Relaxed structures: V2Cr3

Biaxial strain was applied to V2Cr3 in the (001) plane. Positive strain is tensile. The atoms and the rest of the lattice relaxed, so that the only stress is the imposed one.

V2Cr3 (I4/mmm), relaxed in PBEsol (VASP):
{"group": "I4/mmm", "cell": {"a": 2.86, "c": 14.357}, "sites": [["Cr", "2a", 0, 0, 0], ["Cr", "4e", 0, 0, 0.203], ["V", "4e", 0, 0, 0.4004]]}

V2Cr3 (I4/mmm), relaxed in r2SCAN-L (VASP):
{"group": "I4/mmm", "cell": {"a": 2.88, "c": 14.471}, "sites": [["Cr", "2a", 0, 0, 0], ["Cr", "4e", 0, 0, 0.2036], ["V", "4e", 0, 0, 0.4005]]}

V2Cr3 (I4/mmm), -1% biaxial strain in the (001) plane, relaxed in r2SCAN (VASP):
{"group": "I4/mmm", "cell": {"a": 2.846, "c": 14.542}, "sites": [["Cr", "2a", 0, 0, 0], ["Cr", "4e", 0, 0, 0.2038], ["V", "4e", 0, 0, 0.4005]]}

V2Cr3 (I4/mmm), -1% biaxial strain in the (001) plane, relaxed in PBEsol (VASP):
{"group": "I4/mmm", "cell": {"a": 2.831, "c": 14.451}, "sites": [["Cr", "2a", 0, 0, 0], ["Cr", "4e", 0, 0, 0.2031], ["V", "4e", 0, 0, 0.4003]]}

V2Cr3 (I4/mmm), -1% biaxial strain in the (001) plane, relaxed in r2SCAN-L (VASP):
{"group": "I4/mmm", "cell": {"a": 2.851, "c": 14.568}, "sites": [["Cr", "2a", 0, 0, 0], ["Cr", "4e", 0, 0, 0.2037], ["V", "4e", 0, 0, 0.4004]]}

V2Cr3 (I4/mmm), -2% biaxial strain in the (001) plane, relaxed in r2SCAN (VASP):
{"group": "I4/mmm", "cell": {"a": 2.817, "c": 14.651}, "sites": [["Cr", "2a", 0, 0, 0], ["Cr", "4e", 0, 0, 0.2039], ["V", "4e", 0, 0, 0.4004]]}

V2Cr3 (I4/mmm), -2% biaxial strain in the (001) plane, relaxed in PBEsol (VASP):
{"group": "I4/mmm", "cell": {"a": 2.803, "c": 14.557}, "sites": [["Cr", "2a", 0, 0, 0], ["Cr", "4e", 0, 0, 0.2031], ["V", "4e", 0, 0, 0.4003]]}

V2Cr3 (I4/mmm), -2% biaxial strain in the (001) plane, relaxed in r2SCAN-L (VASP):
{"group": "I4/mmm", "cell": {"a": 2.822, "c": 14.679}, "sites": [["Cr", "2a", 0, 0, 0], ["Cr", "4e", 0, 0, 0.2038], ["V", "4e", 0, 0, 0.4003]]}

V2Cr3 (I4/mmm), -3% biaxial strain in the (001) plane, relaxed in r2SCAN (VASP):
{"group": "I4/mmm", "cell": {"a": 2.788, "c": 14.772}, "sites": [["Cr", "2a", 0, 0, 0], ["Cr", "4e", 0, 0, 0.2039], ["V", "4e", 0, 0, 0.4003]]}

V2Cr3 (I4/mmm), -3% biaxial strain in the (001) plane, relaxed in PBEsol (VASP):
{"group": "I4/mmm", "cell": {"a": 2.774, "c": 14.674}, "sites": [["Cr", "2a", 0, 0, 0], ["Cr", "4e", 0, 0, 0.2032], ["V", "4e", 0, 0, 0.4002]]}

V2Cr3 (I4/mmm), -3% biaxial strain in the (001) plane, relaxed in r2SCAN-L (VASP):
{"group": "I4/mmm", "cell": {"a": 2.793, "c": 14.802}, "sites": [["Cr", "2a", 0, 0, 0], ["Cr", "4e", 0, 0, 0.2038], ["V", "4e", 0, 0, 0.4001]]}

V2Cr3 (I4/mmm), -3% biaxial strain in the (001) plane, other dimensions held, relaxed in r2SCAN (VASP):
{"group": "I4/mmm", "cell": {"a": 2.788, "c": 14.446}, "sites": [["Cr", "2a", 0, 0, 0], ["Cr", "4e", 0, 0, 0.2036], ["V", "4e", 0, 0, 0.4003]]}

V2Cr3 (I4/mmm), -3% biaxial strain in the (001) plane, other dimensions held, relaxed in PBEsol (VASP):
{"group": "I4/mmm", "cell": {"a": 2.774, "c": 14.357}, "sites": [["Cr", "2a", 0, 0, 0], ["Cr", "4e", 0, 0, 0.2029], ["V", "4e", 0, 0, 0.4003]]}

V2Cr3 (I4/mmm), -3% biaxial strain in the (001) plane, other dimensions held, relaxed in r2SCAN-L (VASP):
{"group": "I4/mmm", "cell": {"a": 2.793, "c": 14.471}, "sites": [["Cr", "2a", 0, 0, 0], ["Cr", "4e", 0, 0, 0.2036], ["V", "4e", 0, 0, 0.4003]]}
